Crystal record: La3Sc3Tl2C2 (P-4m2)

The starting structure is that of La3InC (Pm-3m), with In replaced by Tl and half of the La replaced by Sc in one ordered arrangement.

Method
The geometry is from PBEsol (VASP, 520 eV cutoff) under symmetry constraints. Values from the machine-learned potential PET-OMat-S follow a separate relaxation.

Computing times, on virtual CPUs of a shared server
Method | k-points | One run
PBEsol (VASP) | 6×6×3 | 3.2 min on 2 CPUs
PET-OMat-S | n/a | under 1 s on 1 CPU
One run is the wall time to compute the 10-atom cell from scratch, at fixed geometry with those k-points, plus any analysis of its bands, orbitals and charges, which differs between methods.

A machine-learned potential finds that this structure, once disturbed, distorts and gains at least 10 meV per atom. The formation energy's elemental references include diamond-cubic C.

Structure
The crystal is tetragonal (P-4m2). Its primitive cell in POSCAR format:
La3Sc3Tl2C2
1.0
-4.8029 0 0
0 -4.8029 0
0 0 9.8173
C Sc La Tl
2 3 3 2
Direct
0.5 0.5 0.2228
0.5 0.5 0.7772
0.5 0 0.2213
0.5 0.5 0
0 0.5 0.7787
0 0.5 0.2604
0.5 0 0.7396
0.5 0.5 0.5
0 0 0
0 0 0.5

Stability
At 0 K, PET-OMat-S finds it unstable, with imaginary vibration at the zone centre (down to 231i cm⁻¹).

Properties
Property | PBEsol | PET-OMat-S
Formation energy (eV/atom) | −0.387 | −0.376
Volume per atom (Å³) | 22.65 | 23.81

It has no band gap in PBEsol.